Relaxed structures: AgInSn

Films of AgInSn with (010) faces were cut to different thicknesses. Each has the bulk's composition, and bare surfaces. Indices refer to the conventional cell of the ordered crystal (Cm). The in-plane lattice was held at the bulk's, and all atoms relaxed.

The (010) surface of AgInSn (Cm), 4.3 Å film, relaxed in PBE (Quantum ESPRESSO):
6
Lattice="10.6315 -0.0389 0 -0.0575 3.1391 0 0 0 15.1261" pbc="T T F"
In 1.606 1.535 5.646
Sn 5.642 1.584 6.848
Ag 8.613 1.531 7.515
Ag 3.268 3.12 7.611
Sn 0.355 0.034 8.278
In 6.893 3.085 9.48

The (010) surface of AgInSn (Cm), 6.4 Å film, relaxed in PBE (Quantum ESPRESSO):
9
Lattice="10.6315 -0.0389 0 -0.0575 3.1391 0 0 0 17.2522" pbc="T T F"
Sn 5.366 1.546 6.193
In 2.068 1.54 6.846
Ag 8.447 1.561 6.795
Sn 10.324 -0.011 8.626
Ag 3.978 3.106 8.626
In 6.806 3.11 8.626
In 2.068 1.54 10.406
Ag 8.447 1.561 10.457
Sn 5.366 1.546 11.059

The (010) surface of AgInSn (Cm), 8.5 Å film, relaxed in PBE (Quantum ESPRESSO):
12
Lattice="10.6315 -0.0389 0 -0.0575 3.1391 0 0 0 19.3783" pbc="T T F"
In 2.426 2.918 6.475
Sn 5.189 1.416 6.843
Ag 7.963 1.193 7.089
Sn 10.263 2.812 7.692
Ag 4.107 2.866 9.171
In 7.003 2.785 9.524
In 1.716 1.235 9.854
Ag 9.451 1.277 10.207
Sn 4.976 1.262 11.686
Ag 2.619 2.782 12.289
Sn 10.476 2.966 12.535
In 7.771 1.329 12.904

The (010) surface of AgInSn (Cm), 10.6 Å film, relaxed in PBE (Quantum ESPRESSO):
15
Lattice="10.6315 -0.0389 0 -0.0575 3.1391 0 0 0 21.5044" pbc="T T F"
In 2.126 1.594 6.075
Ag 8.341 1.521 6.881
Sn 5.238 1.59 7.02
Sn 0.038 0.008 8.143
Ag 3.225 0.001 8.628
In 7.329 3.075 9.158
Ag 9.522 1.4 10.752
In 1.732 1.559 10.752
Sn 4.885 1.613 10.752
In 7.329 3.075 12.347
Ag 3.225 0.001 12.877
Sn 0.038 0.008 13.361
Sn 5.238 1.59 14.484
Ag 8.341 1.521 14.624
In 2.126 1.594 15.429
